Crystal record: TiCuGe (P4/nmm)

This crystal was built from ZrCuGe (P4/nmm) by replacing Zr by Ti.

Method
Our DFT code relaxed the cell in r2SCAN, with our DFT code's soft PAW datasets, plane waves to 500 eV, Gaussian smearing of 0.1 eV. A copy was also relaxed with PBEsol (our DFT code).

Computing times, on virtual CPUs of a shared AMD EPYC server
Method | k-points | One run
r2SCAN (our DFT code) | 10×10×6 | 39 s on 1 CPU
PBEsol (our DFT code) | 10×10×6 | 24 s on 1 CPU
OFR2 (VASP) | 10×10×6 | not given
r2SCAN+SOC (our DFT code) | 10×10×6 | 3 min on 1 CPU
HSE06 (our DFT code) | 8×8×5 | 57 s on 4 CPUs
One run is the wall time to compute the 6-atom cell from scratch, at fixed geometry with those k-points, plus any analysis of its bands, orbitals and charges, which differs between methods.

The plasma energy is the unscreened one, from the bands' slopes on the Fermi surface, which was sampled on a fine grid of its own, and not on the k-mesh. It is not the plasmon's energy, which is shifted by transitions between bands. Among metals that have been measured, Drude fits to optical data mostly come within 10% of such values for simple and noble metals. They are up to about 40% lower for transition metals and their compounds, and lower still for strongly correlated ones. The mean over directions is a root mean square. The resistivity is only the part that phonons cause in a perfect, ordered crystal, by the Boltzmann equation with harmonic phonons and no thermal expansion. In tests, half of 74 compounds measured 1.1 to 2 times r2SCAN's value, or 1.2 to 2.1 times PBEsol's, in part from their defects. A quarter measured more, carbides often several times as much, and a few about a third less than was computed. The mean over directions is the inverse of the mean conductivity, and is near a polycrystal's value.

Structure
Tetragonal, P4/nmm (No. 129, origin choice 1), with a = 3.632 Å, c = 6.575 Å
Cu 2a (0, 0, 0)
Ge 2c (0, 1/2, 0.255)
Ti 2c (1/2, 0, 0.352)

Properties
Property | r2SCAN | PBEsol
Formation energy (eV/atom) | −0.477 | −0.502
Volume per atom (Å³) | 14.45 | 14.18
Resistivity from phonons at 300 K (mean over directions), in μΩ cm | 14.7 | 14.2
Drude plasma energy (mean over directions), in eV | 4.30 | 4.21

It has no band gap in r2SCAN, and the states at the Fermi level are mainly Ti d. It has none in HSE06 either.

Stability
At 0 K, r2SCAN finds no imaginary vibration in a supercell of 192 atoms.